Relaxed structures: LiCdPTe4

A uniaxial stress strained LiCdPTe4 along [110]. Positive strain is tensile. The atoms and the rest of the lattice relaxed, so that the only stress is the imposed one.

LiCdPTe4 (I-4), relaxed in HSE06 (our DFT code):
{"group": "I-4", "cell": {"a": 6.743, "c": 10.57}, "sites": [["Cd", "2b", 0, 0, 0.5], ["Li", "2a", 0, 0, 0], ["P", "2d", 0, 0.5, 0.75], ["Te", "8g", 0.2208, 0.2703, 0.8623]]}

LiCdPTe4 (I-4), relaxed in LDA (GPAW):
{"group": "I-4", "cell": {"a": 6.491, "c": 10.185}, "sites": [["Cd", "2b", 0, 0, 0.5], ["Li", "2a", 0, 0, 0], ["P", "2d", 0, 0.5, 0.75], ["Te", "8g", 0.234, 0.2563, 0.8573]]}

LiCdPTe4 (I-4), relaxed in HSE12 (our DFT code):
{"group": "I-4", "cell": {"a": 6.736, "c": 10.552}, "sites": [["Cd", "2b", 0, 0, 0.5], ["Li", "2a", 0, 0, 0], ["P", "2d", 0, 0.5, 0.75], ["Te", "8g", 0.2205, 0.2708, 0.8623]]}

LiCdPTe4 (I-4), relaxed in optB88-vdW (CP2K):
{"group": "I-4", "cell": {"a": 6.688, "c": 10.653}, "sites": [["Cd", "2b", 0, 0, 0.5], ["Li", "2a", 0, 0, 0], ["P", "2d", 0, 0.5, 0.75], ["Te", "8g", 0.228, 0.2564, 0.8588]]}

LiCdPTe4 (I-4), -0.8% uniaxial strain along [110], relaxed in HSE06 (our DFT code):
{"group": "C2", "cell": {"a": 9.463, "b": 10.615, "c": 6.713, "beta": 134.7}, "sites": [["Cd", "2a", 0, 0.5002, 0], ["Li", "2a", 0, 0.0015, 0], ["P", "2b", 0, 0.7501, 0.5], ["Te", "4c", 0.2203, 0.8615, 0.9508], ["Te", "4c", 0.2306, 0.6376, 0.5084]]}

LiCdPTe4 (I-4), -0.8% uniaxial strain along [110], relaxed in PBEsol (our DFT code):
{"group": "C2", "cell": {"a": 9.281, "b": 10.36, "c": 6.586, "beta": 134.6}, "sites": [["Cd", "2a", 0, 0.4999, 0], ["Li", "2a", 0, 0.0022, 0], ["P", "2b", 0, 0.7503, 0.5], ["Te", "4c", 0.2289, 0.8575, 0.9692], ["Te", "4c", 0.24, 0.6412, 0.5083]]}

LiCdPTe4 (I-4), -0.8% uniaxial strain along [110], relaxed in r2SCAN (our DFT code):
{"group": "C2", "cell": {"a": 9.479, "b": 10.547, "c": 6.726, "beta": 134.67}, "sites": [["Cd", "2a", 0, 0.5002, 0], ["Li", "2a", 0, 0.0017, 0], ["P", "2b", 0, 0.7502, 0.5], ["Te", "4c", 0.222, 0.8616, 0.9537], ["Te", "4c", 0.2319, 0.6374, 0.5077]]}

LiCdPTe4 (I-4), -0.8% uniaxial strain along [110], relaxed in LDA (GPAW):
{"group": "C2", "cell": {"a": 9.105, "b": 10.221, "c": 6.466, "beta": 134.6}, "sites": [["Cd", "2a", 0, 0.5001, 0], ["Li", "2a", 0, 0.0021, 0], ["P", "2b", 0, 0.7504, 0.5], ["Te", "4c", 0.2329, 0.8565, 0.9773], ["Te", "4c", 0.2442, 0.6422, 0.5085]]}

LiCdPTe4 (I-4), -1.6% uniaxial strain along [110], relaxed in HSE06 (our DFT code):
{"group": "C2", "cell": {"a": 9.387, "b": 10.662, "c": 6.684, "beta": 134.38}, "sites": [["Cd", "2a", 0, 0.5004, 0], ["Li", "2a", 0, 0.003, 0], ["P", "2b", 0, 0.7503, 0.5], ["Te", "4c", 0.2197, 0.8607, 0.9509], ["Te", "4c", 0.2316, 0.6374, 0.5078]]}

LiCdPTe4 (I-4), -1.6% uniaxial strain along [110], relaxed in PBEsol (our DFT code):
{"group": "C2", "cell": {"a": 9.206, "b": 10.396, "c": 6.559, "beta": 134.21}, "sites": [["Cd", "2a", 0, 0.4999, 0], ["Li", "2a", 0, 0.0043, 0], ["P", "2b", 0, 0.7506, 0.5], ["Te", "4c", 0.2279, 0.8567, 0.969], ["Te", "4c", 0.2406, 0.6408, 0.5072]]}

LiCdPTe4 (I-4), -1.6% uniaxial strain along [110], relaxed in r2SCAN (our DFT code):
{"group": "C2", "cell": {"a": 9.402, "b": 10.596, "c": 6.697, "beta": 134.36}, "sites": [["Cd", "2a", 0, 0.5005, 0], ["Li", "2a", 0, 0.0032, 0], ["P", "2b", 0, 0.7503, 0.5], ["Te", "4c", 0.2214, 0.8608, 0.9538], ["Te", "4c", 0.2328, 0.6372, 0.5073]]}

LiCdPTe4 (I-4), -1.6% uniaxial strain along [110], relaxed in LDA (GPAW):
{"group": "C2", "cell": {"a": 9.031, "b": 10.253, "c": 6.441, "beta": 134.2}, "sites": [["Cd", "2a", 0, 0.5001, 0], ["Li", "2a", 0, 0.0043, 0], ["P", "2b", 0, 0.7508, 0.5], ["Te", "4c", 0.2318, 0.8557, 0.9769], ["Te", "4c", 0.2448, 0.6417, 0.5073]]}

LiCdPTe4 (I-4), -2.4% uniaxial strain along [110], relaxed in HSE06 (our DFT code):
{"group": "C2", "cell": {"a": 9.31, "b": 10.71, "c": 6.656, "beta": 134.08}, "sites": [["Cd", "2a", 0, 0.5008, 0], ["Li", "2a", 0, 0.0042, 0], ["P", "2b", 0, 0.7505, 0.5], ["Te", "4c", 0.2193, 0.8599, 0.9511], ["Te", "4c", 0.2327, 0.6373, 0.5074]]}

LiCdPTe4 (I-4), -2.4% uniaxial strain along [110], relaxed in PBEsol (our DFT code):
{"group": "C2", "cell": {"a": 9.131, "b": 10.444, "c": 6.535, "beta": 133.92}, "sites": [["Cd", "2a", 0, 0.5005, 0], ["Li", "2a", 0, 0.0055, 0], ["P", "2b", 0, 0.7509, 0.5], ["Te", "4c", 0.2276, 0.8559, 0.9692], ["Te", "4c", 0.2418, 0.6406, 0.5068]]}

LiCdPTe4 (I-4), -2.4% uniaxial strain along [110], relaxed in r2SCAN (our DFT code):
{"group": "C2", "cell": {"a": 9.326, "b": 10.644, "c": 6.669, "beta": 134.05}, "sites": [["Cd", "2a", 0, 0.5008, 0], ["Li", "2a", 0, 0.0046, 0], ["P", "2b", 0, 0.7505, 0.5], ["Te", "4c", 0.2209, 0.86, 0.9539], ["Te", "4c", 0.2339, 0.637, 0.5068]]}

LiCdPTe4 (I-4), -2.4% uniaxial strain along [110], relaxed in LDA (GPAW):
{"group": "C2", "cell": {"a": 8.958, "b": 10.282, "c": 6.416, "beta": 133.77}, "sites": [["Cd", "2a", 0, 0.5001, 0], ["Li", "2a", 0, 0.0065, 0], ["P", "2b", 0, 0.7512, 0.5], ["Te", "4c", 0.2305, 0.8549, 0.9764], ["Te", "4c", 0.2453, 0.6412, 0.5059]]}

LiCdPTe4 (I-4), -2.4% uniaxial strain along [110], relaxed in HSE12 (our DFT code):
{"group": "C2", "cell": {"a": 9.297, "b": 10.695, "c": 6.647, "beta": 134.07}, "sites": [["Cd", "2a", 0, 0.5008, 0], ["Li", "2a", 0, 0.0043, 0], ["P", "2b", 0, 0.7505, 0.5], ["Te", "4c", 0.2189, 0.86, 0.9503], ["Te", "4c", 0.2323, 0.6372, 0.5073]]}

LiCdPTe4 (I-4), -2.4% uniaxial strain along [110], relaxed in optB88-vdW (CP2K):
{"group": "C2", "cell": {"a": 9.231, "b": 10.78, "c": 6.609, "beta": 133.94}, "sites": [["Cd", "2a", 0, 0.5007, 0], ["Li", "2a", 0, 0.0049, 0], ["P", "2b", 0, 0.751, 0.5], ["Te", "4c", 0.2257, 0.8567, 0.9711], ["Te", "4c", 0.2459, 0.64, 0.5132]]}

LiCdPTe4 (I-4), -2.4% uniaxial strain along [110], other dimensions held, relaxed in HSE06 (our DFT code):
{"group": "C2", "cell": {"a": 9.311, "b": 10.564, "c": 6.665, "beta": 134.3}, "sites": [["Cd", "2a", 0, 0.5015, 0], ["Li", "2a", 0, 0.0033, 0], ["P", "2b", 0, 0.7504, 0.5], ["Te", "4c", 0.2204, 0.8597, 0.9534], ["Te", "4c", 0.2347, 0.6377, 0.5096]]}

LiCdPTe4 (I-4), -2.4% uniaxial strain along [110], other dimensions held, relaxed in PBEsol (our DFT code):
{"group": "C2", "cell": {"a": 9.131, "b": 10.325, "c": 6.537, "beta": 134.3}, "sites": [["Cd", "2a", 0, 0.5012, 0], ["Li", "2a", 0, 0.0037, 0], ["P", "2b", 0, 0.7508, 0.5], ["Te", "4c", 0.2298, 0.8554, 0.9731], ["Te", "4c", 0.2446, 0.6417, 0.5097]]}

LiCdPTe4 (I-4), -2.4% uniaxial strain along [110], other dimensions held, relaxed in r2SCAN (our DFT code):
{"group": "C2", "cell": {"a": 9.326, "b": 10.5, "c": 6.676, "beta": 134.3}, "sites": [["Cd", "2a", 0, 0.5015, 0], ["Li", "2a", 0, 0.0034, 0], ["P", "2b", 0, 0.7505, 0.5], ["Te", "4c", 0.2223, 0.8598, 0.9566], ["Te", "4c", 0.2361, 0.6375, 0.5091]]}

LiCdPTe4 (I-4), -2.4% uniaxial strain along [110], other dimensions held, relaxed in LDA (GPAW):
{"group": "C2", "cell": {"a": 8.958, "b": 10.185, "c": 6.413, "beta": 134.3}, "sites": [["Cd", "2a", 0, 0.5012, 0], ["Li", "2a", 0, 0.0036, 0], ["P", "2b", 0, 0.751, 0.5], ["Te", "4c", 0.2339, 0.8544, 0.9815], ["Te", "4c", 0.2488, 0.6427, 0.5098]]}
